Cubic CuNi3S4 from first principles

CuNi3S4 was derived from CrNi3S4 (P-43m) by replacing Cr by Cu.

How was it computed?
The geometry is from PBEsol (VASP, 500 eV cutoff) under symmetry constraints. Single-point runs followed with the hybrid HSE06 (VASP). Values from the machine-learned potential PET-OMat-S follow a separate relaxation.

Computing times, on virtual CPUs of a shared Intel Xeon server
Method | k-points | One run
PBEsol (VASP) | 7×7×7 | not given
r2SCAN (VASP) | 7×7×7 | not given
TASK (VASP) | 7×7×7 | not given
HSE06 (VASP) | 6×6×6 | not given
PET-OMat-S | n/a | under 1 s on 1 CPU
PBEsol+DMFT (w2dynamics) | 10×10×10 | 13 min on 8 CPUs
One run is the wall time to compute the 8-atom cell from scratch, at fixed geometry with those k-points, plus any analysis of its bands, orbitals and charges, which differs between methods. HSE06 (VASP) takes its exact exchange from every second k-point along each axis. DMFT's k-points and times are for primitive cells, which can have fewer atoms, and one run covers its bands and all the iterations of its loop.

The properties listed below are for a state with no moment on Ni. The formation energy's elemental references include the S8 molecule. HSE06 tends to make a metal's bands too wide and its moments too large, so a GGA is often nearer to measurement. The density of states is a broadened average over interpolated bands, and can be 20% or more from the value at the Fermi level itself.

Where are the atoms?
data_CuNi3S4
_symmetry_space_group_name_H-M 'P-43m'
_symmetry_Int_Tables_number 215
_cell_length_a 4.989
_cell_length_b 4.989
_cell_length_c 4.989
_cell_angle_alpha 90
_cell_angle_beta 90
_cell_angle_gamma 90
loop_
_atom_site_label
_atom_site_fract_x
_atom_site_fract_y
_atom_site_fract_z
S1 0.2374 0.2374 0.2374
Cu1 0.5 0.5 0.5
Ni1 0 0.5 0.5

What is known of its stability?
At 0 K, PBEsol finds no imaginary vibration at the zone centre.

What does the calculation predict?
Property | Method and value
Formation energy (eV/atom) | PBEsol gives −0.277, PET-OMat-S gives −0.224
Volume per atom (Å³) | PBEsol gives 15.52, PET-OMat-S gives 16.25
Bulk modulus (GPa) | PBEsol gives 54, PET-OMat-S gives 41
Density of states at E_F (states/eV per atom) | PBEsol gives 0.93, HSE06 gives 0.41
Shear modulus (GPa) | PBEsol gives 22, PET-OMat-S gives 19
Debye temperature from elasticity (K) | PBEsol gives 281, PET-OMat-S gives 267

It has no band gap in PBEsol, and the states at the Fermi level are mainly Ni d and S p. It has none in HSE06 either. Dynamical mean-field theory (PBEsol+DMFT in w2dynamics; U = 9.4 eV and J = 0.98 eV on Cu d; U = 8.5 eV and J = 0.93 eV on Ni d; a static U of 3 eV on S p) describes the paramagnet at 600 K. Such results depend on U and J, and some true Mott insulators stay metals. The paramagnet is a Fermi liquid. It has a mass enhancement of 1.3 and no large unscreened d moment.